Relaxed structures: Sc2HfO5

A uniaxial stress strained Sc2HfO5 along [100]. Positive strain is tensile. Indices refer to the conventional cell of the ordered crystal (Cmc21). The atoms and the rest of the lattice relaxed, so that the only stress is the imposed one.

Sc2HfO5 (Cmc21), -1.2% uniaxial strain along [100], relaxed in PBEsol (VASP):
{"group": "Cmc2_1", "cell": {"a": 3.884, "b": 10.403, "c": 10.435}, "sites": [["Hf", "4a", 0, 0.3646, 0.0622], ["O", "4a", 0, 0.1923, 0.5739], ["O", "4a", 0, 0.2029, 0.9299], ["O", "4a", 0, 0.2669, 0.246], ["O", "4a", 0, 0.4522, 0.6151], ["O", "4a", 0, 0.4526, 0.8861], ["Sc", "4a", 0, 0.3121, 0.7515], ["Sc", "4a", 0, 0.362, 0.4353]]}

Sc2HfO5 (Cmc21), -2.4% uniaxial strain along [100], relaxed in PBEsol (VASP):
{"group": "Cmc2_1", "cell": {"a": 3.837, "b": 10.455, "c": 10.466}, "sites": [["Hf", "4a", 0, 0.3655, 0.062], ["O", "4a", 0, 0.1939, 0.5742], ["O", "4a", 0, 0.2043, 0.9296], ["O", "4a", 0, 0.2681, 0.246], ["O", "4a", 0, 0.4523, 0.6151], ["O", "4a", 0, 0.4527, 0.8862], ["Sc", "4a", 0, 0.3128, 0.7516], ["Sc", "4a", 0, 0.3626, 0.4353]]}

Sc2HfO5 (Cmc21), -3.6% uniaxial strain along [100], relaxed in PBEsol (VASP):
{"group": "Cmc2_1", "cell": {"a": 3.79, "b": 10.506, "c": 10.499}, "sites": [["Hf", "4a", 0, 0.3664, 0.0618], ["O", "4a", 0, 0.1956, 0.5745], ["O", "4a", 0, 0.2057, 0.9293], ["O", "4a", 0, 0.2693, 0.246], ["O", "4a", 0, 0.4524, 0.615], ["O", "4a", 0, 0.4528, 0.8864], ["Sc", "4a", 0, 0.3135, 0.7516], ["Sc", "4a", 0, 0.3632, 0.4354]]}

Sc2HfO5 (Cmc21), -3.6% uniaxial strain along [100], other dimensions held, relaxed in PBEsol (VASP):
{"group": "Cmc2_1", "cell": {"a": 3.79, "b": 10.352, "c": 10.406}, "sites": [["Hf", "4a", 0, 0.366, 0.0621], ["O", "4a", 0, 0.1947, 0.5743], ["O", "4a", 0, 0.204, 0.9295], ["O", "4a", 0, 0.2692, 0.2464], ["O", "4a", 0, 0.4517, 0.6155], ["O", "4a", 0, 0.4529, 0.8855], ["Sc", "4a", 0, 0.3123, 0.7517], ["Sc", "4a", 0, 0.3626, 0.4351]]}
